Relaxed structures: NiMoO4

In NiMoO4, one O atom in 16 (site 5 of 5) was replaced by H or As. All runs used one cell of 24 atoms, in which the atoms and the lattice relaxed.

NiMoO4 (C2/m), spin-polarized, relaxed in HISS:
{"group": "C2/m", "cell": {"a": 9.564, "b": 8.744, "c": 7.609, "beta": 114.1}, "sites": [["Mo", "4h", 0, 0.2176, 0.5], ["Mo", "4i", 0.218, 0, 0.8619], ["Ni", "4g", 0, 0.187, 0], ["Ni", "4i", 0.1864, 0, 0.3434], ["O", "4i", 0.1507, 0, 0.0597], ["O", "4i", 0.1521, 0, 0.5889], ["O", "8j", 0.0021, 0.1511, 0.7364], ["O", "8j", 0.1535, 0.3365, 0.5773], ["O", "8j", 0.1628, 0.3468, 0.0793]]}

H substituting for O (site 5 of 5) in NiMoO4 (C2/m), 1 in 16, spin-polarized, relaxed in HSE06:
24
Lattice="4.8358 -4.3608 -0.0009 4.7806 4.3007 -0.0503 -3.1596 -0.0203 7.0296" pbc="T T T"
Ni 4.889 -2.739 0.007
O 1.277 -0.014 0.422
O 5.966 1.169 0.431
H 6.271 -1.43 0.592
Mo 7.156 0.093 0.948
O 3.953 -3.079 1.82
O 3.933 2.96 1.803
Ni 0.684 -0.033 2.406
O 6.874 -0.045 2.901
O 1.936 1.398 2.926
O 1.989 -1.44 2.957
Mo 3.191 -2.506 3.536
Mo 3.202 2.417 3.452
O 4.479 -1.49 4.011
O 4.42 1.348 3.999
O -0.387 -0.043 4.147
Ni 5.741 -0.068 4.572
O 2.507 2.986 5.148
O 2.516 -3.011 5.193
Mo -0.622 -0.072 6.05
O 0.265 1.335 6.421
O 0.409 -1.356 6.517
O 5.247 -0.037 6.525
Ni 1.585 2.693 6.956

H substituting for O (site 5 of 5) in NiMoO4 (C2/m), 1 in 16, spin-polarized, relaxed in PBEsol:
24
Lattice="4.7359 -4.317 -0.0149 4.714 4.293 -0.0542 -3.1184 -0.0242 6.9714" pbc="T T T"
Ni 4.915 -2.521 0.045
O 1.176 0.04 0.427
O 5.838 1.213 0.387
H 6.102 -1.447 0.708
Mo 7.071 0.12 0.891
O 3.899 -3.071 1.744
O 3.909 2.953 1.753
Ni 0.688 -0.032 2.377
O 6.707 -0.027 2.805
O 1.929 -1.408 2.877
O 1.899 1.359 2.881
Mo 3.166 2.413 3.414
Mo 3.15 -2.472 3.5
O 4.447 -1.427 3.959
O 4.402 1.35 4.007
O -0.403 -0.025 4.078
Ni 5.654 -0.024 4.52
O 2.427 3.004 5.112
O 2.414 -2.961 5.163
Mo -0.635 -0.064 6.019
O 4.942 -0.22 6.385
O 0.268 1.364 6.375
O 0.439 -1.348 6.506
Ni 1.574 2.655 6.896

H substituting for O (site 5 of 5) in NiMoO4 (C2/m), 1 in 16, spin-polarized, relaxed in r2SCAN:
24
Lattice="4.8093 -4.3462 -0.0035 4.7551 4.2871 -0.057 -3.1494 -0.0239 7.0236" pbc="T T T"
Ni 4.874 -2.717 0.011
O 1.262 -0.008 0.436
O 5.924 1.198 0.407
H 6.191 -1.455 0.59
Mo 7.098 0.079 0.927
O 3.942 -3.074 1.809
O 3.919 2.939 1.78
Ni 0.673 -0.036 2.398
O 1.951 -1.418 2.933
O 6.821 -0.052 2.882
O 1.906 1.368 2.911
Mo 3.187 2.392 3.444
Mo 3.171 -2.487 3.526
O 4.473 -1.466 4.015
O 4.421 1.32 4.008
O -0.378 -0.047 4.135
Ni 5.714 -0.072 4.564
O 2.474 2.973 5.145
O 2.486 -3.003 5.194
Mo -0.613 -0.07 6.048
O 0.271 1.361 6.418
O 0.428 -1.367 6.525
O 5.208 -0.041 6.504
Ni 1.579 2.686 6.947

H substituting for O (site 5 of 5) in NiMoO4 (C2/m), 1 in 16, spin-polarized, relaxed in r2SCAN+rVV10:
24
Lattice="4.7956 -4.3277 -0.008 4.7374 4.2642 -0.063 -3.1468 -0.0237 7.009" pbc="T T T"
Ni 4.871 -2.698 0.014
O 1.263 -0.008 0.443
O 5.897 1.189 0.395
H 6.166 -1.468 0.582
Mo 7.073 0.07 0.912
O 3.926 -3.06 1.796
O 3.894 2.918 1.76
Ni 0.663 -0.039 2.39
O 1.934 -1.414 2.921
O 6.793 -0.059 2.867
O 1.885 1.357 2.906
Mo 3.171 2.379 3.431
Mo 3.158 -2.479 3.514
O 4.461 -1.459 4
O 4.408 1.31 3.992
O -0.383 -0.047 4.12
Ni 5.694 -0.073 4.548
O 2.462 2.955 5.135
O 2.477 -2.99 5.186
Mo -0.618 -0.07 6.036
O 0.26 1.367 6.393
O 0.428 -1.363 6.511
O 5.186 -0.038 6.477
Ni 1.567 2.675 6.927

H substituting for O (site 5 of 5) in NiMoO4 (C2/m), 1 in 16, spin-polarized, relaxed in HISS:
24
Lattice="4.8157 -4.3376 -0.0064 4.7714 4.2897 -0.0451 -3.1503 -0.0156 7.0064" pbc="T T T"
Ni 4.86 -2.723 -0.002
O 1.278 -0.012 0.423
O 5.949 1.168 0.442
H 6.257 -1.409 0.585
Mo 7.136 0.099 0.944
O 3.932 -3.051 1.808
O 3.913 2.962 1.799
Ni 0.689 -0.031 2.398
O 6.854 -0.037 2.897
O 1.938 1.4 2.927
O 1.984 -1.44 2.954
Mo 3.191 2.42 3.445
Mo 3.189 -2.492 3.52
O 4.46 -1.475 3.991
O 4.41 1.366 3.98
O -0.391 -0.03 4.129
Ni 5.718 -0.052 4.557
O 2.513 2.98 5.138
O 2.521 -2.994 5.178
Mo -0.628 -0.061 6.031
O 0.262 1.33 6.397
O 0.398 -1.34 6.483
O 5.228 -0.025 6.498
Ni 1.582 2.685 6.938
